Hexagonal ScBiIn2O6 from first principles

This crystal was modelled from YInO3 (P63/mmc) by making a 2 + 2 superlattice of Y and Bi (0001) planes (on the ordered crystal's own axes), then replacing Y by Sc.

Method
HSE06: hybrid DFT (VASP), gave the structure
r2SCAN: meta-GGA DFT (VASP), relaxed for itself
SevenNet-l3i5: machine-learned potential, relaxed for itself

Computing times, on virtual CPUs of a shared Intel Xeon server
Method | k-points | One run
HSE06 (VASP) | 4×4×1 | 16 min on 16 CPUs
r2SCAN (VASP) | 7×7×1 | 5.2 min on 2 CPUs
MGGAC (VASP) | 7×7×1 | 5.9 min on 2 CPUs
LAK (VASP) | 7×7×1 | 39 min on 1 CPU
SevenNet-l3i5 | n/a | 1.9 s on 1 CPU
One run is the wall time to compute the 20-atom cell from scratch, at fixed geometry with those k-points, plus any analysis of its bands, orbitals and charges, which differs between methods. Semilocal runs correct the energies, forces and stresses of HSE06 (VASP) for a coarse k-mesh, and a single run's time leaves them out.

A machine-learned potential finds that this structure, once disturbed, distorts and gains at least 34 meV per atom. Spin-orbit coupling is left out of the properties listed below, though the crystal holds Bi. The HSE06 k-mesh is coarse, which can put its gap about 0.05 eV off.

Properties
Property | Method and value
Band gap (eV) | HSE06 gives 2.11, r2SCAN gives 1.45
Formation energy (eV/atom) | HSE06 gives −1.933, r2SCAN gives −2.094, SevenNet-l3i5 gives −1.866
Volume per atom (Å³) | HSE06 gives 14.03, r2SCAN gives 14.12, SevenNet-l3i5 gives 14.49
Bulk modulus (GPa) | SevenNet-l3i5 gives 137

In HSE06 the gap is indirect; the conduction edge is mainly Bi p and O p.

Stability
At 0 K, SevenNet-l3i5 finds it unstable, with imaginary vibration at the zone centre (down to 77i cm⁻¹).

Structure
The crystal is hexagonal (P-6m2). Its primitive cell in fractional coordinates:
a, b, c = 3.585, 3.585, 25.211 Å; α, β, γ = 90°, 90°, 120°
O 0 0 0.125
O 0 0 0.625
O 0 0 0.3892
O 0 0 0.8608
O 0.3333 0.6667 0.0398
O 0.3333 0.6667 0.5409
O 0.6667 0.3333 0.4719
O 0.6667 0.3333 0.9473
O 0.6667 0.3333 0.3027
O 0.6667 0.3333 0.7781
O 0.3333 0.6667 0.2102
O 0.3333 0.6667 0.7091
Bi 0 0 0.9936
Bi 0 0 0.2564
Sc 0 0 0.5063
Sc 0 0 0.7437
In 0.3333 0.6667 0.125
In 0.3333 0.6667 0.625
In 0.6667 0.3333 0.3879
In 0.6667 0.3333 0.8621